Relaxed structures: TiTaSi4

One point defect at a time was put into TiTaSi4: Si vacancy (next to 9 Si, 2 Ta and 3 Ti); Ti vacancy; Ti-on-Ta antisite. The perfect cell has 36 atoms. Its lattice was held, and the atoms relaxed.

A neutral Si vacancy (next to 9 Si, 2 Ta and 3 Ti) in TiTaSi4 (F222), 36-atom cell, relaxed in PBE (VASP):
35
Lattice="0 8.3277 0 7.2196 0 4.3173 7.2196 0 -4.3173" pbc="T T T"
Si 7.28 1.319 -4.263
Ta 7.224 4.163 -4.297
Si 7.248 7.011 -4.289
Ti 5.975 2.093 -2.154
Si 8.423 3.235 -2.159
Si 6.012 4.956 -2.152
Ti 8.423 6.178 -2.159
Si 6.118 7.626 -2.171
Si 10.728 7.626 -2.146
Si 9.565 1.319 -0.054
Ta 2.408 0.011 -0.021
Ta 7.218 0.011 0.021
Si 4.813 1.329 0
Si 2.388 2.763 0.03
Si 7.238 2.763 -0.03
Si 12.033 2.802 0
Ta 4.813 4.144 0
Ta 9.622 4.163 -0.021
Si 2.415 5.509 -0.004
Si 7.211 5.509 0.004
Si 12.033 5.521 0
Si 4.813 6.988 0
Si 9.597 7.011 -0.028
Ta 12.033 8.315 0
Si 10.802 0.794 2.133
Si 6.044 0.794 2.184
Ti 3.651 2.093 2.154
Ti 8.423 2.095 2.159
Si 6.037 3.382 2.161
Si 10.809 3.382 2.157
Si 3.614 4.956 2.152
Si 8.423 4.952 2.159
Ti 6.012 6.269 2.164
Ti 10.833 6.269 2.153
Si 8.423 7.582 2.159

A neutral Ti vacancy in TiTaSi4 (F222), 36-atom cell, relaxed in PBE (VASP):
{"group": "C222", "cell": {"a": 8.635, "b": 14.439, "c": 8.328}, "sites": [["Si", "4i", 0, 0, 0.3463], ["Si", "4j", 0, 0.5, 0.1533], ["Si", "4k", 0.25, 0.25, 0.589], ["Si", "4k", 0.25, 0.25, 0.9118], ["Si", "8l", 0.0002, 0.1673, 0.1579], ["Si", "8l", 0.0019, 0.335, 0.6561], ["Si", "8l", 0.2424, 0.4225, 0.4224], ["Si", "8l", 0.2491, 0.4164, 0.0911], ["Ta", "4k", 0.25, 0.25, 0.2545], ["Ta", "8l", 0.2481, 0.0838, 0.7524], ["Ti", "2a", 0, 0, 0], ["Ti", "4g", 0, 0.3333, 0], ["Ti", "4h", 0, 0.1663, 0.5]]}

A neutral Ti-on-Ta antisite in TiTaSi4 (F222), 36-atom cell, relaxed in PBE (VASP):
{"group": "C222", "cell": {"a": 8.635, "b": 14.439, "c": 8.328}, "sites": [["Si", "4i", 0, 0, 0.1625], ["Si", "4j", 0, 0.5, 0.3386], ["Si", "4k", 0.25, 0.25, 0.5955], ["Si", "4k", 0.25, 0.25, 0.9051], ["Si", "8l", 0.0001, 0.3331, 0.1622], ["Si", "8l", 0.0003, 0.1653, 0.3397], ["Si", "8l", 0.248, 0.0819, 0.4095], ["Si", "8l", 0.2497, 0.0833, 0.0954], ["Ta", "2b", 0, 0.5, 0], ["Ta", "4g", 0, 0.1668, 0], ["Ta", "4h", 0, 0.3334, 0.5], ["Ti", "2d", 0, 0, 0.5], ["Ti", "4k", 0.25, 0.25, 0.2504], ["Ti", "8l", 0.2497, 0.4164, 0.7501]]}
